Trigonal ZrV2CN2 from first principles

This crystal was modelled from HfNb2CN2 (P3m1; itself made from NbN by substitution) by replacing Hf by Zr, then replacing Nb by V.

The geometry is from PBEsol (420 eV cutoff) under symmetry constraints. Values from the machine-learned potential SevenNet-l3i5 follow a separate relaxation.

Computing times, on virtual CPUs of a shared Intel Xeon (Granite Rapids) server
Method | k-points | One run
PBEsol | 14×14×5 | 42 s on 1 CPU
SevenNet-l3i5 | n/a | under 1 s on 1 CPU
One run is the wall time to compute the 6-atom cell from scratch, at fixed geometry with those k-points, plus any analysis of its bands, orbitals and charges, which differs between methods.

The density of states is a broadened average over interpolated bands, and can be 20% or more from the value at the Fermi level itself. The formation energy's elemental references include diamond-cubic C.

The crystal is trigonal (P3m1). Its primitive cell in fractional coordinates:
a, b, c = 3.031, 3.031, 7.328 Å; α, β, γ = 90°, 90°, 120°
C 0.3333 0.6667 0.3588
N 0 0 0.9752
N 0.6667 0.3333 0.6711
V 0.3333 0.6667 0.8176
V 0 0 0.5108
Zr 0.6667 0.3333 0.1665

At 0 K, SevenNet-l3i5 finds no imaginary vibration in a supercell of 24 atoms.

Property | PBEsol | SevenNet-l3i5
Formation energy (eV/atom) | −1.064 | −0.987
Volume per atom (Å³) | 9.72 | 9.90
Bulk modulus (GPa) | n/a | 317
Density of states at E_F (states/eV per atom) | 0.60 | n/a

It has no band gap in PBEsol, and the states at the Fermi level are mainly V d.